Relaxed structures: NaOH

In NaOH, one Na atom in 8 was replaced by Li, Mn or Cd. All runs used one cell of 24 atoms, in which the atoms and the lattice relaxed.

NaOH (Pbcm), relaxed in PBEsol (VASP):
{"group": "Pbcm", "cell": {"a": 3.082, "b": 5.983, "c": 6.19}, "sites": [["H", "4d", 0.4388, 0.0159, 0.25], ["Na", "4c", 0.1603, 0.75, 0], ["O", "4d", 0.2877, 0.0683, 0.75]]}

Li substituting for Na in NaOH (Pbcm), 1 in 8, relaxed in PBEsol (VASP):
24
Lattice="6.1784 0.0283 0.0088 3.0626 -5.9233 0.0351 -3.0979 0.0171 -6.1316" pbc="T T T"
Na -0.422 -4.418 -6.043
Na 0.482 -1.526 -6.023
H 1.505 -5.75 -4.675
O 3.836 -3.399 -4.737
H 4.538 -2.714 -4.682
H 4.322 -5.819 -4.611
H 1.86 -3.068 -4.624
O 2.13 -0.347 -4.628
O 0.956 -3.448 -4.53
O -0.972 -0.586 -4.498
Na 2.572 -4.512 -3.058
Na 5.602 -4.401 -3.107
Na 0.534 -1.539 -3.018
Na 3.504 -1.376 -3.037
O 3.913 -5.535 -1.525
H 1.469 -3.184 -1.517
H 4.374 -3.064 -1.474
O 2.246 -2.585 -1.494
H 4.847 -5.806 -1.385
O 6.89 -5.349 -1.392
O 5.263 -2.641 -1.437
H 7.715 -5.873 -1.319
Li 5.967 -4.102 -0.197
Na 6.646 -1.375 -0.046

Cd substituting for Na in NaOH (Pbcm), 1 in 8, relaxed in PBEsol (VASP):
24
Lattice="6.2554 0 0 3.1277 -6.2085 -0.1039 -3.1277 -0.1076 -6.307" pbc="T T T"
Na 3.617 -1.677 -6.331
H 1.305 -6.24 -4.877
H 4.599 -6.166 -4.898
O -0.901 -0.364 -4.889
H 4.945 -3.206 -4.818
H 1.612 -3.132 -4.848
O 2.33 -0.435 -4.831
O 0.715 -3.46 -4.618
O 4.009 -3.463 -4.63
Na 2.523 -4.683 -3.269
Na 5.65 -4.738 -3.194
Na 0.351 -1.606 -3.18
Na 3.487 -1.606 -3.18
O 3.842 -5.961 -1.845
O 7.137 -5.957 -1.833
H 8.073 -6.215 -1.645
H 1.471 -3.255 -1.565
H 4.433 -3.181 -1.586
O 2.33 -2.776 -1.528
O 5.354 -2.848 -1.47
H 1.612 -0.08 -1.511
Na 3.035 -4.656 -0.078
Cd 6.176 -4.656 -0.078
Na 3.617 -1.535 -0.028
